Eu3Pt4Ge16 (I4/mmm)

The starting structure is that of Ba3Ir4Ge16 (I4/mmm), with Ba replaced by Eu, and Ir replaced by Pt.

Method
VASP relaxed the atoms and the lattice in PBE+U, with PBE PAW potentials (Ge_d, Eu, Pt), a 520 eV cutoff, Gaussian smearing of 0.1 eV, U = 6 eV on Eu f and 4×4×4 k-points along the computed cell's own vectors. The spins are collinear and spin–orbit coupling is left out, so no moment has an orbital part. An atom's moment is the part within a sphere round it, so the atoms' moments needn't add up to the cell's. In a test, a search of spin orders like the one below ended with antiparallel spins for three in four known antiferromagnets, and with parallel ones for seven in eight ferromagnets.

Computing times, on virtual CPUs of a shared server
Method | k-points | Work | Runs | Total CPU time
PBE+U (VASP) | 4×4×4 | 1 cell of 23 atoms, relaxed | 6 | 60 h
A total includes any relaxation, mostly from another method's geometry, and further runs for band edges, spin states, other properties or references, whose cells and meshes can differ.

The PBE+U formation energy is against the pure elements, each relaxed by the same method, and has no fitted corrections. In a test on known compounds, such values lay typically 0.05 eV per atom from measured enthalpies, and over 0.18 in one case of ten. It doesn't show whether the crystal is stable against other compounds.

Structure
The crystal is tetragonal, I4/mmm (No. 139), with a = 6.464 Å, c = 23.428 Å. These and the sites are of the conventional cell, and the computed one has 23 atoms.

Element | Site | Position | Spin moment in PBE+U (μB)
Ge | 16m | 0.2465, 0.2465, 0.1375 | −0.01
Ge | 8j | 0.2166, 1/2, 0 | 0.00
Ge | 4e | 0, 0, 0.1987 | −0.01
Ge | 4e | 0, 0, 0.3039 | −0.01
Eu | 4d | 0, 1/2, 1/4 | 6.74
Eu | 2a | 0, 0, 0 | −6.75
Pt | 8g | 0, 1/2, 0.0902 | 0.00

Results
Property | Method and value
Net spin moment of the 23-atom cell | PBE+U gives 6.88 μB
Formation energy | PBE+U gives −0.389 eV/atom
Volume | PBE+U gives 21.28 Å³ per atom

In PBE+U the state given has antiparallel spins that don't cancel, and no gap or one of under 0.1 eV. Its spins started with sizes of 7 μB on Eu. The crystal was first relaxed from a start with parallel spins, and two other patterns of signs were then tried at that geometry. The lower lay 1 meV per atom of Eu below the first state, so it was relaxed in its turn and is the one given. The first had parallel spins, with a net moment of 20.88 μB for this cell. So small a difference leaves the true order open. The relaxation kept the symmetry of the atoms and their starting spins. Any distortions of under 0.02 Å were then averaged out.